AlGeSb (P-3m1)

AlGeSb was derived from GaGeSb (P-3m1) by replacing Ga by Al.

Our DFT code relaxed the cell in r2SCAN, with our DFT code's soft PAW datasets, plane waves to 500 eV, Gaussian smearing of 0.1 eV. A copy was also relaxed with the hybrid HSE06 (our DFT code), PBEsol (our DFT code) and the machine-learned potential PET-OMAD-S.

Computing times, on virtual CPUs of a shared AMD EPYC server
Method | k-points | One run
r2SCAN (our DFT code) | 11×11×4 | 48 s on 1 CPU
r2SCAN (VASP) | 11×11×4 | not given
PBEsol (our DFT code) | 11×11×4 | 38 s on 1 CPU
r2SCAN+SOC (our DFT code) | 11×11×4 | 84 s on 1 CPU
HSE06 (our DFT code) | 9×9×3 | 45 s on 4 CPUs
HSE12s+SOC (our DFT code) | 9×9×3 | 1.8 min on 16 CPUs
PET-OMAD-S | n/a | under 1 s on 1 CPU
One run is the wall time to compute the 6-atom cell from scratch, at fixed geometry with those k-points, plus any analysis of its bands, orbitals and charges, which differs between methods.

The hardness isn't simulated, but is estimated as 0.151 times the shear modulus, by Teter's empirical rule. In tests on known covalent crystals, that was typically within 20% of the measured hardness, and at times 50% off. It leaves out the hardening of real samples by alloying, dopants and other defects. HSE06 tends to make a metal's bands too wide and its moments too large, so a GGA is often nearer to measurement. The density of states is a broadened average over interpolated bands, and can be 20% or more from the value at the Fermi level itself.

The crystal is trigonal (P-3m1). Its primitive cell in extended XYZ format, in Å:
6
Lattice="4.2637 0 0 -2.1318 3.6925 0 0 0 10.5791" pbc="T T T"
Al 0 0 1.294
Al 0 0 9.285
Ge 0 2.462 4.927
Ge 2.132 1.231 5.652
Sb 0 2.462 2.276
Sb 2.132 1.231 8.303

Property | r2SCAN | HSE06 | PBEsol | PET-OMAD-S
Formation energy (eV/atom) | −0.027 | −0.043 | 0.052 | 0.055
Volume per atom (Å³) | 27.76 | 27.68 | 27.52 | 27.60
Bulk modulus (GPa) | n/a | 56 | 54 | 49
Vickers hardness estimate (GPa) | n/a | 5.2 | 4.3 | 4.0
Density of states at E_F (states/eV per atom) | 0.06 | 0.06 | 0.08 | n/a
Shear modulus (GPa) | n/a | 35 | 28 | 26

It has no band gap in r2SCAN, and the states at the Fermi level are mainly Sb p and Ge p. It has none in HSE06 or HSE12s+SOC either.

At 0 K, PBEsol finds no imaginary vibration in a supercell of 192 atoms.